Relaxed structures: Zn3SSe2

Biaxial strain was applied to Zn3SSe2 in the (100) plane. Positive strain is tensile. Indices refer to the conventional cell of the ordered crystal (Cmc21). On the hexagonal axes of the simpler crystal in which S and Se aren't told apart, (100) is of the type {11-20}. The atoms and the rest of the lattice relaxed, so that the only stress is the imposed one.

Zn3SSe2 (Cmc21), -1.5% biaxial strain in the (100) plane, relaxed in r2SCAN (VASP):
{"group": "Cmc2_1", "cell": {"a": 11.958, "b": 6.71, "c": 6.358}, "sites": [["S", "4a", 0, 0.3331, 0.6243], ["Se", "8b", 0.165, 0.1724, 0.124], ["Zn", "4a", 0, 0.3454, 0.99], ["Zn", "8b", 0.1609, 0.1727, 0.5063]]}

Zn3SSe2 (Cmc21), -1.5% biaxial strain in the (100) plane, relaxed in PBEsol (Quantum ESPRESSO):
{"group": "Cmc2_1", "cell": {"a": 11.888, "b": 6.669, "c": 6.324}, "sites": [["S", "4a", 0, 0.3333, 0.6238], ["Se", "8b", 0.165, 0.1729, 0.1242], ["Zn", "4a", 0, 0.3451, 0.989], ["Zn", "8b", 0.1607, 0.1723, 0.5069]]}

Zn3SSe2 (Cmc21), -3% biaxial strain in the (100) plane, relaxed in r2SCAN (VASP):
{"group": "Cmc2_1", "cell": {"a": 12.135, "b": 6.608, "c": 6.261}, "sites": [["S", "4a", 0, 0.3268, 0.6227], ["Se", "8b", 0.1653, 0.1798, 0.1228], ["Zn", "4a", 0, 0.3472, 0.9906], ["Zn", "8b", 0.1606, 0.1692, 0.5081]]}

Zn3SSe2 (Cmc21), -3% biaxial strain in the (100) plane, relaxed in PBEsol (Quantum ESPRESSO):
{"group": "Cmc2_1", "cell": {"a": 12.063, "b": 6.568, "c": 6.228}, "sites": [["S", "4a", 0, 0.327, 0.6225], ["Se", "8b", 0.1653, 0.1796, 0.1227], ["Zn", "4a", 0, 0.3472, 0.9902], ["Zn", "8b", 0.1606, 0.1699, 0.5085]]}

Zn3SSe2 (Cmc21), -4.5% biaxial strain in the (100) plane, relaxed in r2SCAN (VASP):
{"group": "Cmc2_1", "cell": {"a": 12.338, "b": 6.506, "c": 6.164}, "sites": [["S", "4a", 0, 0.3199, 0.6215], ["Se", "8b", 0.1656, 0.1873, 0.1209], ["Zn", "4a", 0, 0.349, 0.9925], ["Zn", "8b", 0.1603, 0.1667, 0.5096]]}

Zn3SSe2 (Cmc21), -4.5% biaxial strain in the (100) plane, relaxed in PBEsol (Quantum ESPRESSO):
{"group": "Cmc2_1", "cell": {"a": 12.266, "b": 6.466, "c": 6.131}, "sites": [["S", "4a", 0, 0.3183, 0.6211], ["Se", "8b", 0.1655, 0.189, 0.121], ["Zn", "4a", 0, 0.351, 0.9915], ["Zn", "8b", 0.1605, 0.1655, 0.5102]]}

Zn3SSe2 (Cmc21), -4.5% biaxial strain in the (100) plane, other dimensions held, relaxed in r2SCAN (VASP):
{"group": "Cmc2_1", "cell": {"a": 11.807, "b": 6.506, "c": 6.164}, "sites": [["S", "4a", 0, 0.3278, 0.6232], ["Se", "8b", 0.1651, 0.1782, 0.123], ["Zn", "4a", 0, 0.3477, 0.9902], ["Zn", "8b", 0.1609, 0.1701, 0.5078]]}

Zn3SSe2 (Cmc21), -4.5% biaxial strain in the (100) plane, other dimensions held, relaxed in PBEsol (Quantum ESPRESSO):
{"group": "Cmc2_1", "cell": {"a": 11.732, "b": 6.466, "c": 6.131}, "sites": [["S", "4a", 0, 0.3269, 0.6228], ["Se", "8b", 0.1651, 0.1797, 0.1233], ["Zn", "4a", 0, 0.3488, 0.989], ["Zn", "8b", 0.1607, 0.1687, 0.5083]]}
